Crystal record: NaCaP (F-43m)

The starting structure is a calculated one, made by putting other elements into a structure from the Materials Project or the Crystallography Open Database and relaxing it with the learned potential PET-OMat.

Structure relaxed by r2SCAN in the program VASP. Also run on that structure: the hybrid HSE06 (VASP).

Computing times, on virtual CPUs of a shared Intel Xeon server
Method | k-points | One run
r2SCAN (VASP) | 7×7×7 | not given
mBEEF (VASP) | 7×7×7 | not given
MS2 (GPAW) | 7×7×7 | 52 s on 2 CPUs
MN15 (VASP) | 4×4×4 | not given
HSE06 (VASP) | 3×3×3 | not given
RPA@r2SCAN (VASP) | n/a | not given
One run is the wall time to compute the 3-atom cell from scratch, at fixed geometry with those k-points, plus any analysis of its bands, orbitals and charges, which differs between methods. Semilocal runs correct the energies, forces and stresses of HSE06 (VASP) for a coarse k-mesh, and a single run's time leaves them out. The RPA's time for a cell covers about twenty starts of its program, on the primitive cell and several k-meshes, which count as one run.

The formation energy's elemental references include orthorhombic P. A mobility here is the drift mobility that phonons alone allow, with no impurities, defects or alloy disorder; a Hall mobility can be 0.6 to 2 times that. It is from the Boltzmann equation at the r2SCAN geometry, with bands fitted to a separate HSE06 run and spin–orbit coupling added. The phonons and couplings are PBEsol's, as the program for them takes no meta-GGA. The phonons are adjusted to match the speeds of sound and zone-centre vibrations of r2SCAN (VASP), and PBEsol's permittivity is lowered by a rule tuned to measured ones. In tests with r2SCAN the mobility was 0.7 to 1.2 times the highest measured one for the purest crystals (Si, Ge, GaAs and InP). Across 33 crystals this ratio was typically 1.3, as it was with PBEsol, and between 0.8 and 5 in four cases out of five. A change of under about 10% can be numerical. The HSE06 k-mesh is coarse, which can put its gap about 0.05 eV off.

Property | r2SCAN | HSE06
Band gap (eV) | 2.20 | 2.60
Formation energy (eV/atom) | −0.992 | n/a
Volume per atom (Å³) | 25.76 | n/a
Electron mobility at 300 K (mean over directions), in cm²/(V s) | 55 | n/a

In r2SCAN the gap is indirect; the valence edge is mainly P p; the conduction edge is mainly Ca d. MN15 typically makes a semiconductor's gap 1.1 eV too wide. The hybrid MN15 in the program VASP disagrees on the band gap, giving 3.56 eV.

At 0 K, r2SCAN finds no imaginary vibration at the zone centre. The RPA's numerical error is about 5 meV per atom in a crystal with a clear gap and 15 in one without, or at times three times that, so it doesn't resolve smaller differences. In RPA@r2SCAN (VASP), at the r2SCAN geometry, this crystal's formation energy from the elements is −0.956 eV/atom.

The crystal is cubic (F-43m). Its primitive cell in POSCAR format:
NaCaP
1.0
0 3.381 3.381
3.381 0 3.381
3.381 3.381 0
Na P Ca
1 1 1
Direct
0 0 0
0.75 0.75 0.75
0.5 0.5 0.5